Relaxed structures: Ga2Al4AsSb5

In Ga2Al4AsSb5, every Sb atom was replaced by P or Bi. Each began in the structure of Ga2Al4AsSb5, and the atoms and the lattice relaxed within its symmetry.

Ga2Al4AsSb5 (P3m1), relaxed in PBEsol (VASP):
{"group": "P3m1", "cell": {"a": 4.297, "c": 20.994}, "sites": [["Al", "1a", 0, 0, 0.508], ["Al", "1a", 0, 0, 0.998], ["Al", "1b", "1/3", "2/3", 0.169], ["Al", "1b", "1/3", "2/3", 0.6586], ["As", "1b", "1/3", "2/3", 0.5409], ["Ga", "1c", "2/3", "1/3", 0.3384], ["Ga", "1c", "2/3", "1/3", 0.8283], ["Sb", "1a", 0, 0, 0.3809], ["Sb", "1a", 0, 0, 0.871], ["Sb", "1b", "1/3", "2/3", 0.0419], ["Sb", "1c", "2/3", "1/3", 0.2125], ["Sb", "1c", "2/3", "1/3", 0.7025]]}

Ga2Al4AsSb5 (P3m1), relaxed in GAM (VASP):
{"group": "P3m1", "cell": {"a": 4.392, "c": 21.46}, "sites": [["Al", "1a", 0, 0, 0.5077], ["Al", "1a", 0, 0, 0.9987], ["Al", "1b", "1/3", "2/3", 0.1682], ["Al", "1b", "1/3", "2/3", 0.6588], ["As", "1b", "1/3", "2/3", 0.5419], ["Ga", "1c", "2/3", "1/3", 0.3378], ["Ga", "1c", "2/3", "1/3", 0.8287], ["Sb", "1a", 0, 0, 0.3814], ["Sb", "1a", 0, 0, 0.8725], ["Sb", "1b", "1/3", "2/3", 0.0417], ["Sb", "1c", "2/3", "1/3", 0.2108], ["Sb", "1c", "2/3", "1/3", 0.7018]]}

Ga2Al4AsSb5 (P3m1), relaxed in HSE06 (VASP):
{"group": "P3m1", "cell": {"a": 4.299, "c": 21.061}, "sites": [["Al", "1a", 0, 0, 0.5079], ["Al", "1a", 0, 0, 0.9981], ["Al", "1b", "1/3", "2/3", 0.1687], ["Al", "1b", "1/3", "2/3", 0.6587], ["As", "1b", "1/3", "2/3", 0.5413], ["Ga", "1c", "2/3", "1/3", 0.3381], ["Ga", "1c", "2/3", "1/3", 0.8284], ["Sb", "1a", 0, 0, 0.3811], ["Sb", "1a", 0, 0, 0.8714], ["Sb", "1b", "1/3", "2/3", 0.0419], ["Sb", "1c", "2/3", "1/3", 0.2121], ["Sb", "1c", "2/3", "1/3", 0.7024]]}

Ga2Al4AsSb5 (P3m1), relaxed in LDA (SIESTA):
{"group": "P3m1", "cell": {"a": 4.276, "c": 20.895}, "sites": [["Al", "1a", 0, 0, 0.5077], ["Al", "1a", 0, 0, 0.9981], ["Al", "1b", "1/3", "2/3", 0.1689], ["Al", "1b", "1/3", "2/3", 0.659], ["As", "1b", "1/3", "2/3", 0.541], ["Ga", "1c", "2/3", "1/3", 0.3381], ["Ga", "1c", "2/3", "1/3", 0.8284], ["Sb", "1a", 0, 0, 0.3808], ["Sb", "1a", 0, 0, 0.8713], ["Sb", "1b", "1/3", "2/3", 0.0419], ["Sb", "1c", "2/3", "1/3", 0.2122], ["Sb", "1c", "2/3", "1/3", 0.7026]]}

Ga2Al4AsP5 (P3m1), relaxed in PBEsol (VASP):
{"group": "P3m1", "cell": {"a": 3.885, "c": 19.036}, "sites": [["Al", "1a", 0, 0, 0.0007], ["Al", "1a", 0, 0, 0.4956], ["Al", "1b", "1/3", "2/3", 0.166], ["Al", "1b", "1/3", "2/3", 0.6712], ["As", "1b", "1/3", "2/3", 0.5423], ["Ga", "1c", "2/3", "1/3", 0.3308], ["Ga", "1c", "2/3", "1/3", 0.8358], ["P", "1a", 0, 0, 0.3714], ["P", "1a", 0, 0, 0.8764], ["P", "1b", "1/3", "2/3", 0.0415], ["P", "1c", "2/3", "1/3", 0.2067], ["P", "1c", "2/3", "1/3", 0.7117]]}

Ga2Al4AsP5 (P3m1), relaxed in GAM (VASP):
{"group": "P3m1", "cell": {"a": 3.909, "c": 19.161}, "sites": [["Al", "1a", 0, 0, 0.0015], ["Al", "1a", 0, 0, 0.4948], ["Al", "1b", "1/3", "2/3", 0.1653], ["Al", "1b", "1/3", "2/3", 0.6719], ["As", "1b", "1/3", "2/3", 0.542], ["Ga", "1c", "2/3", "1/3", 0.3302], ["Ga", "1c", "2/3", "1/3", 0.8364], ["P", "1a", 0, 0, 0.3716], ["P", "1a", 0, 0, 0.878], ["P", "1b", "1/3", "2/3", 0.0415], ["P", "1c", "2/3", "1/3", 0.2053], ["P", "1c", "2/3", "1/3", 0.7114]]}

Ga2Al4AsP5 (P3m1), relaxed in HSE06 (VASP):
{"group": "P3m1", "cell": {"a": 3.893, "c": 19.066}, "sites": [["Al", "1a", 0, 0, 0.0008], ["Al", "1a", 0, 0, 0.496], ["Al", "1b", "1/3", "2/3", 0.1659], ["Al", "1b", "1/3", "2/3", 0.6708], ["As", "1b", "1/3", "2/3", 0.5422], ["Ga", "1c", "2/3", "1/3", 0.3309], ["Ga", "1c", "2/3", "1/3", 0.8357], ["P", "1a", 0, 0, 0.372], ["P", "1a", 0, 0, 0.8767], ["P", "1b", "1/3", "2/3", 0.0415], ["P", "1c", "2/3", "1/3", 0.2065], ["P", "1c", "2/3", "1/3", 0.7112]]}

Ga2Al4AsP5 (P3m1), relaxed in LDA (SIESTA):
{"group": "P3m1", "cell": {"a": 3.873, "c": 18.974}, "sites": [["Al", "1a", 0, 0, 0.0007], ["Al", "1a", 0, 0, 0.4957], ["Al", "1b", "1/3", "2/3", 0.1661], ["Al", "1b", "1/3", "2/3", 0.671], ["As", "1b", "1/3", "2/3", 0.5422], ["Ga", "1c", "2/3", "1/3", 0.3308], ["Ga", "1c", "2/3", "1/3", 0.8357], ["P", "1a", 0, 0, 0.3717], ["P", "1a", 0, 0, 0.8765], ["P", "1b", "1/3", "2/3", 0.0415], ["P", "1c", "2/3", "1/3", 0.2066], ["P", "1c", "2/3", "1/3", 0.7115]]}

Ga2Al4AsBi5 (P3m1), relaxed in GAM (VASP):
{"group": "P3m1", "cell": {"a": 4.567, "c": 22.337}, "sites": [["Al", "1a", 0, 0, 0.5114], ["Al", "1a", 0, 0, 0.9982], ["Al", "1b", "1/3", "2/3", 0.1689], ["Al", "1b", "1/3", "2/3", 0.6541], ["As", "1b", "1/3", "2/3", 0.5417], ["Bi", "1a", 0, 0, 0.3845], ["Bi", "1a", 0, 0, 0.8716], ["Bi", "1b", "1/3", "2/3", 0.0419], ["Bi", "1c", "2/3", "1/3", 0.2123], ["Bi", "1c", "2/3", "1/3", 0.6988], ["Ga", "1c", "2/3", "1/3", 0.3406], ["Ga", "1c", "2/3", "1/3", 0.8261]]}

Ga2Al4AsBi5 (P3m1), relaxed in LDA (SIESTA):
{"group": "P3m1", "cell": {"a": 4.396, "c": 21.481}, "sites": [["Al", "1a", 0, 0, 0.5109], ["Al", "1a", 0, 0, 0.9977], ["Al", "1b", "1/3", "2/3", 0.1695], ["Al", "1b", "1/3", "2/3", 0.6556], ["As", "1b", "1/3", "2/3", 0.5406], ["Bi", "1a", 0, 0, 0.3834], ["Bi", "1a", 0, 0, 0.8703], ["Bi", "1b", "1/3", "2/3", 0.042], ["Bi", "1c", "2/3", "1/3", 0.2135], ["Bi", "1c", "2/3", "1/3", 0.7001], ["Ga", "1c", "2/3", "1/3", 0.3401], ["Ga", "1c", "2/3", "1/3", 0.8264]]}

Ga2Al4AsBi5 (P3m1), held on the lattice of Ga2Al4AsSb5, relaxed in r2SCAN (VASP):
{"group": "P3m1", "cell": {"a": 4.306, "c": 21.059}, "sites": [["Al", "1a", 0, 0, 0.5116], ["Al", "1a", 0, 0, 0.9976], ["Al", "1b", "1/3", "2/3", 0.1693], ["Al", "1b", "1/3", "2/3", 0.6552], ["As", "1b", "1/3", "2/3", 0.5401], ["Bi", "1a", 0, 0, 0.3841], ["Bi", "1a", 0, 0, 0.8705], ["Bi", "1b", "1/3", "2/3", 0.0422], ["Bi", "1c", "2/3", "1/3", 0.2134], ["Bi", "1c", "2/3", "1/3", 0.6999], ["Ga", "1c", "2/3", "1/3", 0.34], ["Ga", "1c", "2/3", "1/3", 0.8261]]}

Ga2Al4AsBi5 (P3m1), held on the lattice of Ga2Al4AsSb5, relaxed in PBEsol (VASP):
{"group": "P3m1", "cell": {"a": 4.297, "c": 20.994}, "sites": [["Al", "1a", 0, 0, 0.512], ["Al", "1a", 0, 0, 0.9975], ["Al", "1b", "1/3", "2/3", 0.1696], ["Al", "1b", "1/3", "2/3", 0.6548], ["As", "1b", "1/3", "2/3", 0.5392], ["Bi", "1a", 0, 0, 0.3843], ["Bi", "1a", 0, 0, 0.8702], ["Bi", "1b", "1/3", "2/3", 0.0423], ["Bi", "1c", "2/3", "1/3", 0.2139], ["Bi", "1c", "2/3", "1/3", 0.6998], ["Ga", "1c", "2/3", "1/3", 0.3405], ["Ga", "1c", "2/3", "1/3", 0.826]]}

Ga2Al4AsBi5 (P3m1), held on the lattice of Ga2Al4AsSb5, relaxed in GAM (VASP):
{"group": "P3m1", "cell": {"a": 4.392, "c": 21.461}, "sites": [["Al", "1a", 0, 0, 0.5123], ["Al", "1a", 0, 0, 0.9979], ["Al", "1b", "1/3", "2/3", 0.1691], ["Al", "1b", "1/3", "2/3", 0.654], ["As", "1b", "1/3", "2/3", 0.5402], ["Bi", "1a", 0, 0, 0.3852], ["Bi", "1a", 0, 0, 0.8712], ["Bi", "1b", "1/3", "2/3", 0.0421], ["Bi", "1c", "2/3", "1/3", 0.2128], ["Bi", "1c", "2/3", "1/3", 0.6988], ["Ga", "1c", "2/3", "1/3", 0.3405], ["Ga", "1c", "2/3", "1/3", 0.8259]]}

Ga2Al4AsBi5 (P3m1), held on the lattice of Ga2Al4AsSb5, relaxed in HSE06 (VASP):
{"group": "P3m1", "cell": {"a": 4.299, "c": 21.057}, "sites": [["Al", "1a", 0, 0, 0.5103], ["Al", "1a", 0, 0, 0.998], ["Al", "1b", "1/3", "2/3", 0.1691], ["Al", "1b", "1/3", "2/3", 0.6562], ["As", "1b", "1/3", "2/3", 0.5408], ["Bi", "1a", 0, 0, 0.3833], ["Bi", "1a", 0, 0, 0.871], ["Bi", "1b", "1/3", "2/3", 0.0422], ["Bi", "1c", "2/3", "1/3", 0.2128], ["Bi", "1c", "2/3", "1/3", 0.7002], ["Ga", "1c", "2/3", "1/3", 0.3393], ["Ga", "1c", "2/3", "1/3", 0.8268]]}

Ga2Al4AsBi5 (P3m1), held on the lattice of Ga2Al4AsSb5, relaxed in LDA (SIESTA):
{"group": "P3m1", "cell": {"a": 4.276, "c": 20.895}, "sites": [["Al", "1a", 0, 0, 0.512], ["Al", "1a", 0, 0, 0.9975], ["Al", "1b", "1/3", "2/3", 0.1695], ["Al", "1b", "1/3", "2/3", 0.6549], ["As", "1b", "1/3", "2/3", 0.5393], ["Bi", "1a", 0, 0, 0.3843], ["Bi", "1a", 0, 0, 0.8703], ["Bi", "1b", "1/3", "2/3", 0.0423], ["Bi", "1c", "2/3", "1/3", 0.2139], ["Bi", "1c", "2/3", "1/3", 0.6997], ["Ga", "1c", "2/3", "1/3", 0.3404], ["Ga", "1c", "2/3", "1/3", 0.826]]}
